Relaxed structures: PbSnO3

One point defect at a time was put into PbSnO3: O vacancy (site 2 of 3); Sn vacancy (site 1 of 2); Pb-on-Sn antisite (site 1 of 2). The perfect cell has 40 atoms. Its lattice was held, and the atoms relaxed.

PbSnO3 (C2/c), relaxed in HSE06:
{"group": "C2/c", "cell": {"a": 9.941, "b": 5.772, "c": 9.979, "beta": 108.83}, "sites": [["O", "8f", 0.0958, 0.2151, 0.0961], ["O", "8f", 0.1391, 0.0161, 0.8509], ["O", "8f", 0.1468, 0.4838, 0.3643], ["Pb", "8f", 0.1307, 0.219, 0.6314], ["Sn", "4c", 0.25, 0.25, 0], ["Sn", "4e", 0, 0.2502, 0.25]]}

PbSnO3 (C2/c), relaxed in PBEsol:
{"group": "C2/c", "cell": {"a": 9.941, "b": 5.764, "c": 9.971, "beta": 108.51}, "sites": [["O", "8f", 0.0907, 0.218, 0.0908], ["O", "8f", 0.144, 0.0127, 0.8488], ["O", "8f", 0.1484, 0.4864, 0.3606], ["Pb", "8f", 0.1317, 0.2298, 0.6314], ["Sn", "4c", 0.25, 0.25, 0], ["Sn", "4e", 0, 0.2487, 0.25]]}

PbSnO3 (C2/c), relaxed in r2SCAN+rVV10:
{"group": "C2/c", "cell": {"a": 9.916, "b": 5.748, "c": 9.946, "beta": 108.64}, "sites": [["O", "8f", 0.0934, 0.2199, 0.0935], ["O", "8f", 0.1417, 0.0132, 0.8504], ["O", "8f", 0.1469, 0.4862, 0.3624], ["Pb", "8f", 0.1307, 0.2297, 0.6307], ["Sn", "4c", 0.25, 0.25, 0], ["Sn", "4e", 0, 0.2487, 0.25]]}

A neutral O vacancy (site 2 of 3) in PbSnO3 (C2/c), 40-atom cell, relaxed in HSE06:
39
Lattice="0 5.7716 0 -9.9412 0 0.0266 1.7745 -2.8858 9.4405" pbc="T T T"
O -9.249 1.22 0.964
Pb -4.06 1.122 1.083
Pb -9.122 4.483 1.203
O -4.208 4.507 1.179
O -6.816 -0.065 1.306
O -1.853 -0.007 1.276
O -6.827 2.817 1.379
O -1.653 2.972 1.46
Sn -0.797 1.394 2.37
Sn -5.816 4.278 2.393
Pb -2.594 4.308 3.207
O 0.181 -0.193 3.297
O -4.839 -0.027 3.514
Pb -7.409 1.488 3.494
O -4.708 2.913 3.47
O 0.248 2.599 3.729
O -7.275 4.11 3.818
O -2.236 1.319 3.859
Sn -4.096 1.408 4.711
Sn 0.86 4.314 4.738
O -5.939 1.652 5.637
Pb -0.743 1.308 5.743
O -0.9 -1.128 5.793
O -8.454 0.238 5.845
Pb -5.787 -1.675 5.864
O -3.514 2.871 6.058
O -3.418 0.141 6.219
O -8.304 3.136 6.234
Sn -2.504 -1.495 6.985
Sn -7.368 1.445 7.08
O -6.272 0.074 8.149
O -6.176 2.903 8.073
Pb -4.178 1.301 8.236
O -1.365 -2.479 8.303
Pb 0.878 -1.678 8.273
O 1.221 1.776 8.524
O -3.8 -1.244 8.564
Sn -0.755 1.217 9.269
Sn -5.66 -1.451 9.45

A neutral O vacancy (site 2 of 3) in PbSnO3 (C2/c), 40-atom cell, relaxed in PBEsol:
39
Lattice="0 5.7643 0 -9.9408 0 -0.0025 1.8022 -2.8821 9.4554" pbc="T T T"
O -9.302 1.208 0.873
O -4.306 4.492 1.028
Pb -4.057 1.137 1.124
Pb -9.098 4.422 1.168
O -6.884 -0.075 1.323
O -1.909 -0.037 1.314
O -6.909 2.823 1.383
O -1.688 2.951 1.47
Sn -0.795 1.376 2.368
Sn -5.803 4.253 2.372
O 0.246 -0.204 3.254
Pb -2.547 4.303 3.274
O -4.726 -0.048 3.442
O -4.618 2.884 3.379
Pb -7.434 1.434 3.499
O 0.287 2.577 3.739
O -7.213 4.121 3.844
O -2.184 1.301 3.904
Sn -4.078 1.41 4.703
Sn 0.887 4.312 4.742
O -5.943 1.646 5.571
O -0.899 -1.1 5.753
O -8.458 0.282 5.792
Pb -0.733 1.34 5.793
Pb -5.759 -1.63 5.899
O -3.518 2.886 6.064
O -3.417 0.15 6.233
O -8.264 3.173 6.242
Sn -2.472 -1.481 7.006
Sn -7.343 1.451 7.064
O -6.116 2.889 8.037
O -6.258 0.043 8.103
O -1.32 -2.502 8.298
Pb 0.905 -1.634 8.297
Pb -4.124 1.327 8.262
O 1.25 1.794 8.55
O -3.763 -1.227 8.601
Sn -0.739 1.214 9.274
Sn -5.642 -1.455 9.448

A neutral O vacancy (site 2 of 3) in PbSnO3 (C2/c), 40-atom cell, relaxed in r2SCAN:
39
Lattice="0 5.7729 0 -9.9512 0 0.017 1.7855 -2.8865 9.4528" pbc="T T T"
O -9.271 1.225 0.938
Pb -4.07 1.131 1.106
O -4.231 4.505 1.139
Pb -9.136 4.45 1.196
O -6.83 -0.061 1.311
O -1.869 -0.006 1.283
O -6.85 2.826 1.37
O -1.649 2.983 1.46
Sn -0.796 1.392 2.369
Sn -5.817 4.273 2.387
Pb -2.576 4.311 3.233
O 0.195 -0.193 3.291
O -4.815 -0.026 3.49
Pb -7.421 1.461 3.501
O -4.689 2.911 3.452
O 0.258 2.601 3.729
O -7.265 4.129 3.826
O -2.228 1.324 3.868
Sn -4.096 1.411 4.715
Sn 0.87 4.316 4.744
O -5.946 1.642 5.622
O -0.9 -1.128 5.785
O -8.461 0.248 5.834
Pb -0.741 1.326 5.762
Pb -5.779 -1.65 5.879
O -3.516 2.872 6.07
O -3.43 0.132 6.22
O -8.305 3.141 6.238
Sn -2.492 -1.493 7.002
Sn -7.368 1.449 7.081
O -6.278 0.058 8.139
O -6.167 2.895 8.07
O -1.349 -2.508 8.307
Pb 0.888 -1.662 8.293
Pb -4.165 1.316 8.252
O 1.229 1.776 8.544
O -3.793 -1.255 8.579
Sn -0.758 1.217 9.271
Sn -5.659 -1.455 9.457

A neutral O vacancy (site 2 of 3) in PbSnO3 (C2/c), 40-atom cell, relaxed in r2SCAN+rVV10:
39
Lattice="0 5.748 0 -9.9163 0 0.0084 1.7873 -2.874 9.4227" pbc="T T T"
O -9.241 1.225 0.921
Pb -4.058 1.134 1.116
O -4.215 4.483 1.112
Pb -9.117 4.407 1.183
O -6.799 -0.057 1.303
O -1.865 0.002 1.278
O -6.828 2.814 1.361
O -1.632 2.986 1.448
Sn -0.791 1.389 2.358
Sn -5.79 4.251 2.37
Pb -2.548 4.301 3.232
O 0.196 -0.194 3.276
O -4.661 2.903 3.434
O -4.786 -0.019 3.458
Pb -7.39 1.43 3.484
O 0.264 2.593 3.71
O -7.229 4.132 3.813
O -2.214 1.327 3.856
Sn -4.076 1.408 4.699
Sn 0.872 4.297 4.728
O -5.924 1.628 5.592
O -0.897 -1.126 5.756
O -8.432 0.248 5.807
Pb -0.732 1.334 5.751
Pb -5.748 -1.626 5.856
O -3.499 2.859 6.057
O -3.424 0.124 6.193
O -8.277 3.124 6.214
Sn -2.47 -1.482 6.988
Sn -7.339 1.441 7.052
O -6.139 2.876 8.038
O -6.252 0.05 8.101
Pb -4.141 1.328 8.225
Pb 0.89 -1.65 8.276
O -1.332 3.217 8.272
O 1.221 1.76 8.522
O -3.769 -1.26 8.555
Sn -0.764 1.198 9.221
Sn -5.632 -1.45 9.421

A neutral Sn vacancy (site 1 of 2) in PbSnO3 (C2/c), 40-atom cell, relaxed in HSE06:
{"group": "P-1", "cell": {"a": 5.772, "b": 9.941, "c": 10.03, "alpha": 100.04, "beta": 106.72, "gamma": 90.0}, "sites": [["O", "2i", 0.0473, 0.6998, 0.1243], ["O", "2i", 0.0827, 0.2568, 0.6449], ["O", "2i", 0.0891, 0.7508, 0.6458], ["O", "2i", 0.1385, 0.5458, 0.8039], ["O", "2i", 0.1906, 0.0368, 0.4149], ["O", "2i", 0.2185, 0.0674, 0.8487], ["O", "2i", 0.2604, 0.4841, 0.5141], ["O", "2i", 0.2878, 0.9646, 0.126], ["O", "2i", 0.3666, 0.4718, 0.1898], ["O", "2i", 0.4142, 0.2544, 0.3434], ["O", "2i", 0.4171, 0.7626, 0.3677], ["O", "2i", 0.4227, 0.7952, 0.9015], ["Pb", "2i", 0.0035, 0.228, 0.1101], ["Pb", "2i", 0.1696, 0.581, 0.3144], ["Pb", "2i", 0.3255, 0.9427, 0.6384], ["Pb", "2i", 0.3736, 0.324, 0.8973], ["Sn", "1d", 0.5, 0, 0], ["Sn", "2i", 0.1273, 0.8854, 0.2487], ["Sn", "2i", 0.2447, 0.2594, 0.49], ["Sn", "2i", 0.3571, 0.6254, 0.707]]}

A neutral Sn vacancy (site 1 of 2) in PbSnO3 (C2/c), 40-atom cell, relaxed in PBEsol:
{"group": "P-1", "cell": {"a": 5.764, "b": 9.941, "c": 10.048, "alpha": 100.35, "beta": 106.67, "gamma": 90.0}, "sites": [["O", "2i", 0.049, 0.6983, 0.1209], ["O", "2i", 0.0775, 0.2549, 0.6461], ["O", "2i", 0.0905, 0.7553, 0.649], ["O", "2i", 0.1384, 0.5476, 0.8085], ["O", "2i", 0.193, 0.0364, 0.4178], ["O", "2i", 0.2268, 0.0702, 0.8457], ["O", "2i", 0.2619, 0.4828, 0.5174], ["O", "2i", 0.2728, 0.9717, 0.1226], ["O", "2i", 0.3651, 0.4676, 0.1808], ["O", "2i", 0.4107, 0.2535, 0.3413], ["O", "2i", 0.4232, 0.794, 0.9039], ["O", "2i", 0.4234, 0.7633, 0.3639], ["Pb", "2i", 0.0141, 0.2233, 0.1099], ["Pb", "2i", 0.1732, 0.5793, 0.3125], ["Pb", "2i", 0.3318, 0.9448, 0.6376], ["Pb", "2i", 0.3778, 0.3271, 0.899], ["Sn", "1d", 0.5, 0, 0], ["Sn", "2i", 0.1246, 0.8846, 0.2485], ["Sn", "2i", 0.2424, 0.2597, 0.4909], ["Sn", "2i", 0.3565, 0.6273, 0.7104]]}

A neutral Sn vacancy (site 1 of 2) in PbSnO3 (C2/c), 40-atom cell, relaxed in r2SCAN:
{"group": "P-1", "cell": {"a": 5.773, "b": 9.951, "c": 10.044, "alpha": 100.15, "beta": 106.7, "gamma": 90.0}, "sites": [["O", "2i", 0.0466, 0.6988, 0.1215], ["O", "2i", 0.0783, 0.2535, 0.6454], ["O", "2i", 0.0893, 0.7515, 0.6461], ["O", "2i", 0.14, 0.5465, 0.8067], ["O", "2i", 0.1913, 0.0371, 0.4156], ["O", "2i", 0.2193, 0.0668, 0.8485], ["O", "2i", 0.2624, 0.482, 0.5182], ["O", "2i", 0.284, 0.9661, 0.1253], ["O", "2i", 0.3633, 0.468, 0.184], ["O", "2i", 0.4137, 0.2546, 0.3439], ["O", "2i", 0.421, 0.7631, 0.3644], ["O", "2i", 0.4241, 0.7947, 0.9016], ["Pb", "2i", 0.0096, 0.2248, 0.11], ["Pb", "2i", 0.1714, 0.5795, 0.3136], ["Pb", "2i", 0.327, 0.9438, 0.6384], ["Pb", "2i", 0.3769, 0.3261, 0.8995], ["Sn", "1d", 0.5, 0, 0], ["Sn", "2i", 0.1262, 0.8842, 0.249], ["Sn", "2i", 0.2436, 0.2585, 0.491], ["Sn", "2i", 0.3578, 0.627, 0.7096]]}

A neutral Sn vacancy (site 1 of 2) in PbSnO3 (C2/c), 40-atom cell, relaxed in r2SCAN+rVV10:
{"group": "P-1", "cell": {"a": 5.748, "b": 9.916, "c": 10.012, "alpha": 100.24, "beta": 106.68, "gamma": 90.0}, "sites": [["O", "2i", 0.0591, 0.7372, 0.6368], ["O", "2i", 0.069, 0.2454, 0.6563], ["O", "2i", 0.0734, 0.1976, 0.12], ["O", "2i", 0.1569, 0.5334, 0.8754], ["O", "2i", 0.1802, 0.0332, 0.8185], ["O", "2i", 0.2251, 0.537, 0.416], ["O", "2i", 0.2562, 0.9818, 0.5188], ["O", "2i", 0.3325, 0.9534, 0.1918], ["O", "2i", 0.3713, 0.4331, 0.1516], ["O", "2i", 0.4303, 0.2473, 0.3545], ["O", "2i", 0.4431, 0.7478, 0.3535], ["O", "2i", 0.4758, 0.2945, 0.9016], ["Pb", "2i", 0.0959, 0.7227, 0.1097], ["Pb", "2i", 0.1415, 0.0786, 0.3132], ["Pb", "2i", 0.3108, 0.4445, 0.6384], ["Pb", "2i", 0.4786, 0.1723, 0.0991], ["Sn", "1e", 0.5, 0.5, 0], ["Sn", "2i", 0.1233, 0.3831, 0.2492], ["Sn", "2i", 0.2485, 0.7582, 0.4915], ["Sn", "2i", 0.3527, 0.1277, 0.7108]]}

A neutral Pb-on-Sn antisite (site 1 of 2) in PbSnO3 (C2/c), 40-atom cell, relaxed in HSE06:
{"group": "P-1", "cell": {"a": 5.772, "b": 9.941, "c": 10.03, "alpha": 100.04, "beta": 106.72, "gamma": 90.0}, "sites": [["O", "2i", 0.0038, 0.7104, 0.0954], ["O", "2i", 0.0818, 0.7148, 0.6345], ["O", "2i", 0.0941, 0.2129, 0.6498], ["O", "2i", 0.1689, 0.0479, 0.4053], ["O", "2i", 0.1913, 0.0327, 0.8496], ["O", "2i", 0.2056, 0.5301, 0.8575], ["O", "2i", 0.3018, 0.9661, 0.1363], ["O", "2i", 0.3111, 0.464, 0.159], ["O", "2i", 0.3331, 0.4526, 0.5917], ["O", "2i", 0.4148, 0.7857, 0.363], ["O", "2i", 0.4152, 0.2812, 0.3525], ["O", "2i", 0.4869, 0.7976, 0.9041], ["Pb", "1c", 0, 0.5, 0], ["Pb", "2i", 0.0969, 0.1836, 0.1318], ["Pb", "2i", 0.2119, 0.5667, 0.3721], ["Pb", "2i", 0.2882, 0.9346, 0.6316], ["Pb", "2i", 0.405, 0.3122, 0.8657], ["Sn", "1d", 0.5, 0, 0], ["Sn", "2i", 0.1247, 0.8777, 0.2515], ["Sn", "2i", 0.2516, 0.2496, 0.5004], ["Sn", "2i", 0.3748, 0.6263, 0.7468]]}

A neutral Pb-on-Sn antisite (site 1 of 2) in PbSnO3 (C2/c), 40-atom cell, relaxed in PBEsol:
{"group": "P-1", "cell": {"a": 5.764, "b": 9.941, "c": 10.048, "alpha": 100.35, "beta": 106.67, "gamma": 90.0}, "sites": [["O", "2i", 0.004, 0.7137, 0.0901], ["O", "2i", 0.0813, 0.7192, 0.638], ["O", "2i", 0.0919, 0.2173, 0.6518], ["O", "2i", 0.1758, 0.0456, 0.4104], ["O", "2i", 0.1854, 0.0269, 0.8483], ["O", "2i", 0.1948, 0.5261, 0.8499], ["O", "2i", 0.3083, 0.9697, 0.1408], ["O", "2i", 0.3202, 0.4717, 0.1612], ["O", "2i", 0.3242, 0.4549, 0.5866], ["O", "2i", 0.4162, 0.7821, 0.3589], ["O", "2i", 0.4166, 0.2762, 0.3504], ["O", "2i", 0.4843, 0.795, 0.9091], ["Pb", "1c", 0, 0.5, 0], ["Pb", "2i", 0.0864, 0.1825, 0.1326], ["Pb", "2i", 0.2004, 0.5677, 0.3713], ["Pb", "2i", 0.2976, 0.9346, 0.6318], ["Pb", "2i", 0.414, 0.3133, 0.8654], ["Sn", "1d", 0.5, 0, 0], ["Sn", "2i", 0.1242, 0.8778, 0.2517], ["Sn", "2i", 0.2517, 0.2498, 0.5006], ["Sn", "2i", 0.3753, 0.6267, 0.7465]]}

A neutral Pb-on-Sn antisite (site 1 of 2) in PbSnO3 (C2/c), 40-atom cell, relaxed in r2SCAN:
{"group": "P-1", "cell": {"a": 5.773, "b": 9.951, "c": 10.044, "alpha": 100.15, "beta": 106.7, "gamma": 90.0}, "sites": [["O", "2i", 0.0047, 0.7119, 0.0936], ["O", "2i", 0.0812, 0.716, 0.6354], ["O", "2i", 0.0932, 0.2143, 0.6505], ["O", "2i", 0.173, 0.0472, 0.4071], ["O", "2i", 0.189, 0.0307, 0.8494], ["O", "2i", 0.2016, 0.529, 0.8544], ["O", "2i", 0.3041, 0.9669, 0.1376], ["O", "2i", 0.3153, 0.4667, 0.16], ["O", "2i", 0.3286, 0.4534, 0.5898], ["O", "2i", 0.4155, 0.7848, 0.3617], ["O", "2i", 0.4162, 0.2795, 0.3521], ["O", "2i", 0.4847, 0.7968, 0.9057], ["Pb", "1c", 0, 0.5, 0], ["Pb", "2i", 0.0905, 0.1832, 0.1316], ["Pb", "2i", 0.2054, 0.5668, 0.3719], ["Pb", "2i", 0.2939, 0.9347, 0.6314], ["Pb", "2i", 0.4106, 0.3127, 0.8661], ["Sn", "1d", 0.5, 0, 0], ["Sn", "2i", 0.1239, 0.8778, 0.2517], ["Sn", "2i", 0.2518, 0.2497, 0.5006], ["Sn", "2i", 0.3753, 0.6266, 0.7464]]}

A neutral Pb-on-Sn antisite (site 1 of 2) in PbSnO3 (C2/c), 40-atom cell, relaxed in r2SCAN+rVV10:
{"group": "P-1", "cell": {"a": 5.748, "b": 9.916, "c": 10.012, "alpha": 100.24, "beta": 106.68, "gamma": 90.0}, "sites": [["O", "2i", 0.0564, 0.7157, 0.6397], ["O", "2i", 0.0661, 0.2214, 0.6475], ["O", "2i", 0.0853, 0.2123, 0.0925], ["O", "2i", 0.1566, 0.0322, 0.8398], ["O", "2i", 0.168, 0.5326, 0.861], ["O", "2i", 0.23, 0.5469, 0.408], ["O", "2i", 0.2644, 0.9538, 0.5891], ["O", "2i", 0.3372, 0.4702, 0.1503], ["O", "2i", 0.346, 0.9714, 0.1464], ["O", "2i", 0.4256, 0.2963, 0.9066], ["O", "2i", 0.4408, 0.2849, 0.3496], ["O", "2i", 0.4425, 0.7835, 0.363], ["Pb", "1a", 0, 0, 0], ["Pb", "2i", 0.0465, 0.6833, 0.1319], ["Pb", "2i", 0.1706, 0.0669, 0.3719], ["Pb", "2i", 0.3323, 0.4348, 0.6312], ["Pb", "2i", 0.4516, 0.8128, 0.8665], ["Sn", "1e", 0.5, 0.5, 0], ["Sn", "2i", 0.1279, 0.3778, 0.2517], ["Sn", "2i", 0.2491, 0.7498, 0.5008], ["Sn", "2i", 0.3711, 0.1266, 0.7465]]}
